CaCd4Zn2 (I4/mmm)

CaCd4Zn2 was modelled from CaAg4Zn2 (Immm) by replacing Ag by Cd.

Method
The geometry is from r2SCAN (500 eV cutoff) under symmetry constraints. Values from the hybrid HSE06 and PBEsol follow a separate relaxation.

Computing times, on virtual CPUs of a shared AMD EPYC server
Method | k-points | One run
r2SCAN | 9×9×9 | 79 s on 1 CPU
PBEsol | 9×9×9 | 38 s on 1 CPU
r2SCAN+SOC | 9×9×9 | 96 s on 2 CPUs
HISS | 7×7×7 | 50 s on 8 CPUs
HSE06 | 7×7×7 | 55 s on 8 CPUs
One run is the wall time to compute the 7-atom cell from scratch, at fixed geometry with those k-points, plus any analysis of its bands, orbitals and charges, which differs between methods.

The resistivity is only the part that phonons cause in a perfect, ordered crystal, by the Boltzmann equation with harmonic phonons and no thermal expansion. In tests, half of 74 compounds measured 1.1 to 2 times r2SCAN's value, or 1.2 to 2.1 times PBEsol's, in part from their defects. A quarter measured more, carbides often several times as much, and a few about a third less than was computed. The mean over directions is the inverse of the mean conductivity, and is near a polycrystal's value. HSE06 tends to make a metal's bands too wide and its moments too large, so a GGA is often nearer to measurement.

Structure
data_CaCd4Zn2
_symmetry_space_group_name_H-M 'I4/mmm'
_symmetry_Int_Tables_number 139
_cell_length_a 7.329
_cell_length_b 7.329
_cell_length_c 5.388
_cell_angle_alpha 90
_cell_angle_beta 90
_cell_angle_gamma 90
loop_
_atom_site_label
_atom_site_fract_x
_atom_site_fract_y
_atom_site_fract_z
Ca1 0 0 0
Zn1 0 0.5 0.25
Cd1 0.3043 0.3043 0

Properties
Formation energy (eV/atom): r2SCAN gives −0.138, HSE06 gives −0.140, PBEsol gives −0.141
Volume per atom (Å³): r2SCAN gives 20.67, HSE06 gives 21.36, PBEsol gives 20.09
Resistivity from phonons at 300 K (mean over directions), in μΩ cm: r2SCAN gives 16.9, PBEsol gives 14.2
Bulk modulus (GPa): PBEsol gives 59

It has no band gap in r2SCAN. It has none in HISS or HSE06 either. The machine-learned potential MACE-MPA-0 disagrees on the bulk modulus, giving 40 GPa.

Stability
At 0 K, r2SCAN finds no imaginary vibration in a supercell of 56 atoms, though the machine-learned potential MACE-MPA-0 finds a vibration that is very soft or unstable.